Relaxed structures: TiMnRhSn

In TiMnRhSn, every Sn atom was replaced by Si, Ge or Pb. Each began in the structure of TiMnRhSn, and the atoms and the lattice relaxed within its symmetry.

TiMnRhSn (F-43m), relaxed in vdW-DF3-opt1 (Quantum ESPRESSO):
{"group": "F-43m", "cell": {"a": 6.153}, "sites": [["Mn", "4c", 0.25, 0.25, 0.25], ["Rh", "4d", 0.25, 0.25, 0.75], ["Sn", "4b", 0, 0, 0.5], ["Ti", "4a", 0, 0, 0]]}

TiMnRhSn (F-43m), relaxed in SCAN (GPAW):
{"group": "F-43m", "cell": {"a": 6.169}, "sites": [["Mn", "4d", 0.25, 0.25, 0.75], ["Rh", "4c", 0.25, 0.25, 0.25], ["Sn", "4b", 0, 0, 0.5], ["Ti", "4a", 0, 0, 0]]}

TiMnRhSn (F-43m), relaxed in HSEsol (our DFT code):
{"group": "F-43m", "cell": {"a": 6.106}, "sites": [["Mn", "4d", 0.25, 0.25, 0.75], ["Rh", "4c", 0.25, 0.25, 0.25], ["Sn", "4b", 0, 0, 0.5], ["Ti", "4a", 0, 0, 0]]}

TiMnRhSi (F-43m), relaxed in LDA (VASP):
{"group": "F-43m", "cell": {"a": 5.793}, "sites": [["Mn", "4d", 0.25, 0.25, 0.75], ["Rh", "4c", 0.25, 0.25, 0.25], ["Si", "4b", 0, 0, 0.5], ["Ti", "4a", 0, 0, 0]]}

TiMnRhSi (F-43m), relaxed in SCAN (GPAW):
{"group": "F-43m", "cell": {"a": 5.854}, "sites": [["Mn", "4c", 0.25, 0.25, 0.25], ["Rh", "4d", 0.25, 0.25, 0.75], ["Si", "4b", 0, 0, 0.5], ["Ti", "4a", 0, 0, 0]]}

TiMnRhSi (F-43m), relaxed in HSEsol (our DFT code):
{"group": "F-43m", "cell": {"a": 5.799}, "sites": [["Mn", "4c", 0.25, 0.25, 0.25], ["Rh", "4d", 0.25, 0.25, 0.75], ["Si", "4b", 0, 0, 0.5], ["Ti", "4a", 0, 0, 0]]}

TiMnRhGe (F-43m), relaxed in HSEsol (our DFT code):
{"group": "F-43m", "cell": {"a": 5.879}, "sites": [["Ge", "4b", 0, 0, 0.5], ["Mn", "4c", 0.25, 0.25, 0.25], ["Rh", "4d", 0.25, 0.25, 0.75], ["Ti", "4a", 0, 0, 0]]}

TiMnRhPb (F-43m), relaxed in LDA (VASP):
{"group": "F-43m", "cell": {"a": 6.18}, "sites": [["Mn", "4d", 0.25, 0.25, 0.75], ["Pb", "4b", 0, 0, 0.5], ["Rh", "4c", 0.25, 0.25, 0.25], ["Ti", "4a", 0, 0, 0]]}

TiMnRhPb (F-43m), relaxed in vdW-DF3-opt1 (Quantum ESPRESSO):
{"group": "F-43m", "cell": {"a": 6.246}, "sites": [["Mn", "4c", 0.25, 0.25, 0.25], ["Pb", "4b", 0, 0, 0.5], ["Rh", "4d", 0.25, 0.25, 0.75], ["Ti", "4a", 0, 0, 0]]}

TiMnRhPb (F-43m), relaxed in SCAN (GPAW):
{"group": "F-43m", "cell": {"a": 6.26}, "sites": [["Mn", "4d", 0.25, 0.25, 0.75], ["Pb", "4b", 0, 0, 0.5], ["Rh", "4c", 0.25, 0.25, 0.25], ["Ti", "4a", 0, 0, 0]]}

TiMnRhPb (F-43m), relaxed in HSEsol (our DFT code):
{"group": "F-43m", "cell": {"a": 6.196}, "sites": [["Mn", "4c", 0.25, 0.25, 0.25], ["Pb", "4b", 0, 0, 0.5], ["Rh", "4d", 0.25, 0.25, 0.75], ["Ti", "4a", 0, 0, 0]]}

TiMnRhGe (F-43m), held on the lattice of TiMnRhSn, spin-polarized, relaxed in r2SCAN (our DFT code) (doubtful):
{"group": "F-43m", "cell": {"a": 6.173}, "sites": [["Ge", "4b", 0, 0, 0.5], ["Mn", "4c", 0.25, 0.25, 0.25], ["Rh", "4d", 0.25, 0.25, 0.75], ["Ti", "4a", 0, 0, 0]]}

TiMnRhGe (F-43m), held on the lattice of TiMnRhSn, spin-polarized, relaxed in PBEsol (our DFT code) (doubtful):
{"group": "F-43m", "cell": {"a": 6.137}, "sites": [["Ge", "4b", 0, 0, 0.5], ["Mn", "4d", 0.25, 0.25, 0.75], ["Rh", "4c", 0.25, 0.25, 0.25], ["Ti", "4a", 0, 0, 0]]}

TiMnRhGe (F-43m), held on the lattice of TiMnRhSn, spin-polarized, relaxed in LDA (VASP) (doubtful):
{"group": "F-43m", "cell": {"a": 6.094}, "sites": [["Ge", "4b", 0, 0, 0.5], ["Mn", "4d", 0.25, 0.25, 0.75], ["Rh", "4c", 0.25, 0.25, 0.25], ["Ti", "4a", 0, 0, 0]]}

TiMnRhGe (F-43m), held on the lattice of TiMnRhSn, spin-polarized, relaxed in SCAN (GPAW) (doubtful):
{"group": "F-43m", "cell": {"a": 6.169}, "sites": [["Ge", "4b", 0, 0, 0.5], ["Mn", "4d", 0.25, 0.25, 0.75], ["Rh", "4c", 0.25, 0.25, 0.25], ["Ti", "4a", 0, 0, 0]]}
